Relaxed structures: Co3Ni4Ge4

In Co3Ni4Ge4, every Ge atom was replaced by Al, Si or Sn. Each began in the structure of Co3Ni4Ge4, and the atoms and the lattice relaxed within its symmetry.

Co3Ni4Ge4 (P3m1), unstable to distortion according to a learned potential, relaxed in LDA (our DFT code):
{"group": "P3m1", "cell": {"a": 3.881, "c": 9.719}, "sites": [["Co", "1a", 0, 0, 0.877], ["Co", "1b", "1/3", "2/3", 0.2436], ["Co", "1c", "2/3", "1/3", 0.5037], ["Ge", "1b", "1/3", "2/3", 0.4954], ["Ge", "1b", "1/3", "2/3", 0.9997], ["Ge", "1c", "2/3", "1/3", 0.2474], ["Ge", "1c", "2/3", "1/3", 0.7651], ["Ni", "1a", 0, 0, 0.1203], ["Ni", "1a", 0, 0, 0.3729], ["Ni", "1a", 0, 0, 0.6259], ["Ni", "1b", "1/3", "2/3", 0.749]]}

Co3Ni4Al4 (P3m1), relaxed in LDA (our DFT code):
{"group": "P3m1", "cell": {"a": 3.897, "c": 9.502}, "sites": [["Al", "1b", "1/3", "2/3", 0.4726], ["Al", "1b", "1/3", "2/3", 0.9811], ["Al", "1c", "2/3", "1/3", 0.2671], ["Al", "1c", "2/3", "1/3", 0.7953], ["Co", "1a", 0, 0, 0.8745], ["Co", "1b", "1/3", "2/3", 0.2223], ["Co", "1c", "2/3", "1/3", 0.5431], ["Ni", "1a", 0, 0, 0.1197], ["Ni", "1a", 0, 0, 0.374], ["Ni", "1a", 0, 0, 0.627], ["Ni", "1b", "1/3", "2/3", 0.7234]]}

Co3Ni4Si4 (P3m1), unstable to distortion according to a learned potential, relaxed in LDA (our DFT code):
{"group": "P3m1", "cell": {"a": 3.779, "c": 9.542}, "sites": [["Co", "1a", 0, 0, 0.8781], ["Co", "1b", "1/3", "2/3", 0.2416], ["Co", "1c", "2/3", "1/3", 0.5036], ["Ni", "1a", 0, 0, 0.1193], ["Ni", "1a", 0, 0, 0.3723], ["Ni", "1a", 0, 0, 0.6263], ["Ni", "1b", "1/3", "2/3", 0.7495], ["Si", "1b", "1/3", "2/3", 0.4942], ["Si", "1b", "1/3", "2/3", 0.9989], ["Si", "1c", "2/3", "1/3", 0.25], ["Si", "1c", "2/3", "1/3", 0.7662]]}

Co3Ni4Sn4 (P3m1), spin-polarized, relaxed in LDA (our DFT code):
{"group": "P3m1", "cell": {"a": 4.143, "c": 10.09}, "sites": [["Co", "1a", 0, 0, 0.8729], ["Co", "1b", "1/3", "2/3", 0.2419], ["Co", "1c", "2/3", "1/3", 0.5136], ["Ni", "1a", 0, 0, 0.1234], ["Ni", "1a", 0, 0, 0.3745], ["Ni", "1a", 0, 0, 0.6254], ["Ni", "1b", "1/3", "2/3", 0.7428], ["Sn", "1b", "1/3", "2/3", 0.4916], ["Sn", "1b", "1/3", "2/3", 0.9969], ["Sn", "1c", "2/3", "1/3", 0.2462], ["Sn", "1c", "2/3", "1/3", 0.7709]]}

Co3Ni4Si4 (P3m1), held on the lattice of Co3Ni4Ge4, relaxed in PBEsol (VASP):
{"group": "P3m1", "cell": {"a": 3.921, "c": 9.815}, "sites": [["Co", "1a", 0, 0, 0.8782], ["Co", "1b", "1/3", "2/3", 0.2408], ["Co", "1c", "2/3", "1/3", 0.5025], ["Ni", "1a", 0, 0, 0.12], ["Ni", "1a", 0, 0, 0.3723], ["Ni", "1a", 0, 0, 0.6268], ["Ni", "1b", "1/3", "2/3", 0.7539], ["Si", "1b", "1/3", "2/3", 0.4947], ["Si", "1b", "1/3", "2/3", 0.9995], ["Si", "1c", "2/3", "1/3", 0.2532], ["Si", "1c", "2/3", "1/3", 0.7579]]}

Co3Ni4Si4 (P3m1), held on the lattice of Co3Ni4Ge4, relaxed in LDA (our DFT code):
{"group": "P3m1", "cell": {"a": 3.881, "c": 9.719}, "sites": [["Co", "1a", 0, 0, 0.8783], ["Co", "1b", "1/3", "2/3", 0.2407], ["Co", "1c", "2/3", "1/3", 0.5023], ["Ni", "1a", 0, 0, 0.1202], ["Ni", "1a", 0, 0, 0.3722], ["Ni", "1a", 0, 0, 0.6268], ["Ni", "1b", "1/3", "2/3", 0.7542], ["Si", "1b", "1/3", "2/3", 0.4949], ["Si", "1b", "1/3", "2/3", 0.9996], ["Si", "1c", "2/3", "1/3", 0.2532], ["Si", "1c", "2/3", "1/3", 0.7575]]}
